Computed properties of Ca2Zn4AlSn3 (C222)

This crystal was built from CaZn2Al2 (I4/mmm) by replacing 75% of the Al by Sn in an ordered pattern.

Method
r2SCAN: meta-GGA DFT, gave the structure
MACE-MPA-0: machine-learned potential, relaxed for itself

Computing times, on virtual CPUs of a shared Intel Xeon server
Method | k-points | One run
r2SCAN | 6×6×6 | 3.6 min on 2 CPUs
r2SCAN (second run) | 6×6×6 | 4.5 min on 1 CPU
MACE-MPA-0 | n/a | under 1 s on 1 CPU
One run is the wall time to compute the 10-atom cell from scratch, at fixed geometry with those k-points, plus any analysis of its bands, orbitals and charges, which differs between methods.

r2SCAN: This metal's shear constants change too much with the k-mesh or smearing to give. The density of states is a broadened average over interpolated bands, and can be 20% or more from the value at the Fermi level itself.

Structure
The crystal is orthorhombic (C222). Its primitive cell in POSCAR format:
Ca2Zn4AlSn3
1.0
4.3714 4.3714 0
4.3662 -4.3662 0
-2.1857 -2.1857 -5.7523
Sn Al Ca Zn
3 1 2 4
Direct
0.5 0.25 0.5
0 0.75 0.5
0 0.25 0.5
0.5 0.75 0.5
0 0.003 0
0.5 0.497 0
0.5891 0.9864 0.2072
0.1181 0.5136 0.2072
0.8819 0.5136 0.7928
0.4109 0.9864 0.7928

Properties
Formation energy (eV/atom): r2SCAN gives −0.293, MACE-MPA-0 gives −0.275
Volume per atom (Å³): r2SCAN gives 21.96, MACE-MPA-0 gives 22.66
Bulk modulus (GPa): r2SCAN gives 60, MACE-MPA-0 gives 47
Density of states within 0.4 eV of E_F (states/eV per atom): r2SCAN gives 0.25

It has no band gap in r2SCAN.

Stability
At 0 K, MACE-MPA-0 finds no imaginary vibration in a supercell of 80 atoms.